Crystal record: NbZr3O8 (I4/mmm)

NbZr3O8 was derived from HfZr3O8 (I4/mmm; itself made from ZrO2 by substitution) by replacing Hf by Nb.

r2SCAN: meta-GGA DFT (our DFT code), gave the structure
PBE: plane-wave DFT (our DFT code), relaxed for itself
MACE-MPA-0: machine-learned potential, relaxed for itself

Computing times, on virtual CPUs of a shared Intel Xeon (Granite Rapids) server
Method | k-points | One run
r2SCAN (our DFT code) | 9×9×9 | 2.3 min on 1 CPU
r2SCAN (VASP) | 9×9×9 | not given
PBE (our DFT code) | 9×9×9 | 83 s on 1 CPU
r2SCAN (our DFT code, second run) | 9×9×9 | 46 s on 1 CPU
MACE-MPA-0 | n/a | under 1 s on 1 CPU
One run is the wall time to compute the 12-atom cell from scratch, at fixed geometry with those k-points, plus any analysis of its bands, orbitals and charges, which differs between methods.

A machine-learned potential finds that this structure, once disturbed, distorts and gains at least 36 meV per atom. The density of states is a broadened average over interpolated bands, and can be 20% or more from the value at the Fermi level itself. The orbitals' densities at the program's own Fermi level add up to more than the r2SCAN density of states. Two such values in three are over 10% too low, and some by half.

Formation energy (eV/atom): r2SCAN gives −3.381, PBE gives −3.062, MACE-MPA-0 gives −3.197
Volume per atom (Å³): r2SCAN gives 10.81, PBE gives 10.98, MACE-MPA-0 gives 11.19
Bulk modulus (GPa): PBE gives 242, MACE-MPA-0 gives 237
Density of states within 0.4 eV of E_F (states/eV per atom): r2SCAN gives 0.34, PBE gives 0.34
Shear modulus (GPa): PBE gives 99, MACE-MPA-0 gives 89
Debye temperature from elasticity (K): PBE gives 599, MACE-MPA-0 gives 571

It has no band gap in r2SCAN, and the states at the Fermi level are mainly Nb d.

At 0 K, PBE finds it unstable, with imaginary vibration at the zone centre (down to 201i cm⁻¹).

data_NbZr3O8
_symmetry_space_group_name_H-M 'I4/mmm'
_symmetry_Int_Tables_number 139
_cell_length_a 5.063
_cell_length_b 5.063
_cell_length_c 10.121
_cell_angle_alpha 90
_cell_angle_beta 90
_cell_angle_gamma 90
loop_
_atom_site_label
_atom_site_fract_x
_atom_site_fract_y
_atom_site_fract_z
O1 0.2478 0.2478 0.124
Zr1 0 0.5 0.25
Zr2 0 0 0.5
Nb1 0 0 0